Relaxed structures: Pb4Cd2TeSSe4

Biaxial strain was applied to Pb4Cd2TeSSe4 in the (100) plane. Positive strain is tensile. Indices refer to the conventional cell of the ordered crystal (C2). The atoms and the rest of the lattice relaxed, so that the only stress is the imposed one.

Pb4Cd2TeSSe4 (C2), relaxed in PBEsol (VASP):
{"group": "C2", "cell": {"a": 7.389, "b": 12.614, "c": 7.372, "beta": 110.54}, "sites": [["Cd", "4c", 0.2352, 0.0833, 0.7359], ["Pb", "4c", 0.2341, 0.9148, 0.2584], ["Pb", "4c", 0.2406, 0.7478, 0.7468], ["S", "2b", 0, 0.9325, 0.5], ["Se", "2a", 0, 0.0855, 0], ["Se", "2a", 0, 0.7383, 0], ["Se", "2b", 0, 0.2336, 0.5], ["Se", "2b", 0, 0.5816, 0.5], ["Te", "2a", 0, 0.4365, 0]]}

Pb4Cd2TeSSe4 (C2), -1.6% biaxial strain in the (100) plane, relaxed in HSE06 (VASP):
{"group": "C2", "cell": {"a": 7.563, "b": 12.583, "c": 7.334, "beta": 110.13}, "sites": [["Cd", "4c", 0.2331, 0.0822, 0.7343], ["Pb", "4c", 0.2341, 0.9151, 0.258], ["Pb", "4c", 0.2409, 0.7467, 0.7482], ["S", "2b", 0, 0.9308, 0.5], ["Se", "2a", 0, 0.0847, 0], ["Se", "2a", 0, 0.7417, 0], ["Se", "2b", 0, 0.2325, 0.5], ["Se", "2b", 0, 0.5838, 0.5], ["Te", "2a", 0, 0.4384, 0]]}

Pb4Cd2TeSSe4 (C2), -1.6% biaxial strain in the (100) plane, relaxed in PBEsol (VASP):
{"group": "C2", "cell": {"a": 7.493, "b": 12.412, "c": 7.254, "beta": 109.95}, "sites": [["Cd", "4c", 0.2346, 0.0834, 0.737], ["Pb", "4c", 0.2343, 0.9146, 0.258], ["Pb", "4c", 0.2399, 0.7485, 0.7453], ["S", "2b", 0, 0.9319, 0.5], ["Se", "2a", 0, 0.0856, 0], ["Se", "2a", 0, 0.7381, 0], ["Se", "2b", 0, 0.2339, 0.5], ["Se", "2b", 0, 0.5813, 0.5], ["Te", "2a", 0, 0.436, 0]]}

Pb4Cd2TeSSe4 (C2), -1.6% biaxial strain in the (100) plane, relaxed in r2SCAN (VASP):
{"group": "C2", "cell": {"a": 7.571, "b": 12.609, "c": 7.336, "beta": 110.16}, "sites": [["Cd", "4c", 0.2343, 0.0829, 0.7364], ["Pb", "4c", 0.2343, 0.9151, 0.2586], ["Pb", "4c", 0.2405, 0.7473, 0.747], ["S", "2b", 0, 0.9316, 0.5], ["Se", "2a", 0, 0.0849, 0], ["Se", "2a", 0, 0.7404, 0], ["Se", "2b", 0, 0.2326, 0.5], ["Se", "2b", 0, 0.5829, 0.5], ["Te", "2a", 0, 0.4368, 0]]}

Pb4Cd2TeSSe4 (C2), -0.8% biaxial strain in the (100) plane, relaxed in HSE06 (VASP):
{"group": "C2", "cell": {"a": 7.517, "b": 12.685, "c": 7.394, "beta": 110.39}, "sites": [["Cd", "4c", 0.2332, 0.0817, 0.7326], ["Pb", "4c", 0.2338, 0.9151, 0.2578], ["Pb", "4c", 0.2414, 0.7461, 0.7493], ["S", "2b", 0, 0.9311, 0.5], ["Se", "2a", 0, 0.0847, 0], ["Se", "2a", 0, 0.7426, 0], ["Se", "2b", 0, 0.2322, 0.5], ["Se", "2b", 0, 0.5844, 0.5], ["Te", "2a", 0, 0.4393, 0]]}

Pb4Cd2TeSSe4 (C2), -0.8% biaxial strain in the (100) plane, relaxed in PBEsol (VASP):
{"group": "C2", "cell": {"a": 7.441, "b": 12.513, "c": 7.313, "beta": 110.25}, "sites": [["Cd", "4c", 0.2349, 0.0834, 0.7365], ["Pb", "4c", 0.2342, 0.9147, 0.2582], ["Pb", "4c", 0.2403, 0.7482, 0.746], ["S", "2b", 0, 0.9322, 0.5], ["Se", "2a", 0, 0.0855, 0], ["Se", "2a", 0, 0.7382, 0], ["Se", "2b", 0, 0.2337, 0.5], ["Se", "2b", 0, 0.5815, 0.5], ["Te", "2a", 0, 0.4363, 0]]}

Pb4Cd2TeSSe4 (C2), -0.8% biaxial strain in the (100) plane, relaxed in r2SCAN (VASP):
{"group": "C2", "cell": {"a": 7.524, "b": 12.711, "c": 7.395, "beta": 110.44}, "sites": [["Cd", "4c", 0.2345, 0.0827, 0.7352], ["Pb", "4c", 0.2341, 0.9152, 0.2586], ["Pb", "4c", 0.241, 0.7467, 0.7479], ["S", "2b", 0, 0.9321, 0.5], ["Se", "2a", 0, 0.085, 0], ["Se", "2a", 0, 0.7407, 0], ["Se", "2b", 0, 0.2325, 0.5], ["Se", "2b", 0, 0.5832, 0.5], ["Te", "2a", 0, 0.4373, 0]]}

Pb4Cd2TeSSe4 (C2), +0.8% biaxial strain in the (100) plane, relaxed in HSE06 (VASP):
{"group": "C2", "cell": {"a": 7.436, "b": 12.889, "c": 7.513, "beta": 110.84}, "sites": [["Cd", "4c", 0.2316, 0.579, 0.2257], ["Pb", "4c", 0.2329, 0.4145, 0.7557], ["Pb", "4c", 0.2427, 0.2445, 0.2514], ["S", "2a", 0, 0.4307, 0], ["Se", "2a", 0, 0.0873, 0], ["Se", "2a", 0, 0.7309, 0], ["Se", "2b", 0, 0.2475, 0.5], ["Se", "2b", 0, 0.5845, 0.5], ["Te", "2b", 0, 0.9431, 0.5]]}

Pb4Cd2TeSSe4 (C2), +0.8% biaxial strain in the (100) plane, relaxed in PBEsol (VASP):
{"group": "C2", "cell": {"a": 7.337, "b": 12.715, "c": 7.431, "beta": 110.84}, "sites": [["Cd", "4c", 0.2356, 0.5832, 0.2351], ["Pb", "4c", 0.2339, 0.4149, 0.7586], ["Pb", "4c", 0.2411, 0.2474, 0.2475], ["S", "2a", 0, 0.433, 0], ["Se", "2a", 0, 0.0817, 0], ["Se", "2a", 0, 0.7335, 0], ["Se", "2b", 0, 0.2385, 0.5], ["Se", "2b", 0, 0.5856, 0.5], ["Te", "2b", 0, 0.9367, 0.5]]}

Pb4Cd2TeSSe4 (C2), +0.8% biaxial strain in the (100) plane, relaxed in r2SCAN (VASP):
{"group": "C2", "cell": {"a": 7.434, "b": 12.916, "c": 7.515, "beta": 110.95}, "sites": [["Cd", "4c", 0.2342, 0.5814, 0.2311], ["Pb", "4c", 0.2335, 0.4148, 0.7581], ["Pb", "4c", 0.2423, 0.2452, 0.2501], ["S", "2a", 0, 0.4329, 0], ["Se", "2a", 0, 0.0846, 0], ["Se", "2a", 0, 0.732, 0], ["Se", "2b", 0, 0.2431, 0.5], ["Se", "2b", 0, 0.5851, 0.5], ["Te", "2b", 0, 0.9395, 0.5]]}

Pb4Cd2TeSSe4 (C2), +1.6% biaxial strain in the (100) plane, relaxed in HSE06 (VASP):
{"group": "C2", "cell": {"a": 7.402, "b": 12.992, "c": 7.573, "beta": 111.02}, "sites": [["Cd", "4c", 0.2303, 0.577, 0.2208], ["Pb", "4c", 0.2323, 0.4143, 0.754], ["Pb", "4c", 0.2436, 0.2436, 0.2524], ["S", "2a", 0, 0.4296, 0], ["Se", "2a", 0, 0.0896, 0], ["Se", "2a", 0, 0.7295, 0], ["Se", "2b", 0, 0.2513, 0.5], ["Se", "2b", 0, 0.5842, 0.5], ["Te", "2b", 0, 0.9459, 0.5]]}

Pb4Cd2TeSSe4 (C2), +1.6% biaxial strain in the (100) plane, relaxed in PBEsol (VASP):
{"group": "C2", "cell": {"a": 7.284, "b": 12.816, "c": 7.49, "beta": 111.14}, "sites": [["Cd", "4c", 0.2361, 0.5831, 0.2343], ["Pb", "4c", 0.2337, 0.4149, 0.7588], ["Pb", "4c", 0.2416, 0.2468, 0.2484], ["S", "2a", 0, 0.4337, 0], ["Se", "2a", 0, 0.0818, 0], ["Se", "2a", 0, 0.7336, 0], ["Se", "2b", 0, 0.2386, 0.5], ["Se", "2b", 0, 0.5857, 0.5], ["Te", "2b", 0, 0.937, 0.5]]}

Pb4Cd2TeSSe4 (C2), +1.6% biaxial strain in the (100) plane, relaxed in r2SCAN (VASP):
{"group": "C2", "cell": {"a": 7.394, "b": 13.019, "c": 7.574, "beta": 111.18}, "sites": [["Cd", "4c", 0.2334, 0.58, 0.2275], ["Pb", "4c", 0.233, 0.4144, 0.757], ["Pb", "4c", 0.243, 0.2442, 0.2513], ["S", "2a", 0, 0.4325, 0], ["Se", "2a", 0, 0.0863, 0], ["Se", "2a", 0, 0.7311, 0], ["Se", "2b", 0, 0.246, 0.5], ["Se", "2b", 0, 0.5849, 0.5], ["Te", "2b", 0, 0.9418, 0.5]]}

Pb4Cd2TeSSe4 (C2), +1.6% biaxial strain in the (100) plane, other dimensions held, relaxed in HSE06 (VASP):
{"group": "C2", "cell": {"a": 7.488, "b": 12.992, "c": 7.573, "beta": 110.94}, "sites": [["Cd", "4c", 0.229, 0.5758, 0.2184], ["Pb", "4c", 0.2316, 0.4144, 0.7526], ["Pb", "4c", 0.2434, 0.2432, 0.2525], ["S", "2a", 0, 0.4292, 0], ["Se", "2a", 0, 0.0907, 0], ["Se", "2a", 0, 0.7286, 0], ["Se", "2b", 0, 0.2533, 0.5], ["Se", "2b", 0, 0.5842, 0.5], ["Te", "2b", 0, 0.9474, 0.5]]}

Pb4Cd2TeSSe4 (C2), +1.6% biaxial strain in the (100) plane, other dimensions held, relaxed in PBEsol (VASP):
{"group": "C2", "cell": {"a": 7.404, "b": 12.816, "c": 7.49, "beta": 110.84}, "sites": [["Cd", "4c", 0.2343, 0.0818, 0.7321], ["Pb", "4c", 0.2333, 0.9149, 0.2578], ["Pb", "4c", 0.2414, 0.7463, 0.7489], ["S", "2b", 0, 0.9322, 0.5], ["Se", "2a", 0, 0.0851, 0], ["Se", "2a", 0, 0.7418, 0], ["Se", "2b", 0, 0.2321, 0.5], ["Se", "2b", 0, 0.5837, 0.5], ["Te", "2a", 0, 0.4393, 0]]}

Pb4Cd2TeSSe4 (C2), +1.6% biaxial strain in the (100) plane, other dimensions held, relaxed in r2SCAN (VASP):
{"group": "C2", "cell": {"a": 7.492, "b": 13.019, "c": 7.574, "beta": 111.0}, "sites": [["Cd", "4c", 0.2309, 0.5779, 0.2237], ["Pb", "4c", 0.2322, 0.4143, 0.755], ["Pb", "4c", 0.2428, 0.2438, 0.2516], ["S", "2a", 0, 0.4307, 0], ["Se", "2a", 0, 0.0888, 0], ["Se", "2a", 0, 0.7294, 0], ["Se", "2b", 0, 0.25, 0.5], ["Se", "2b", 0, 0.5844, 0.5], ["Te", "2b", 0, 0.9446, 0.5]]}
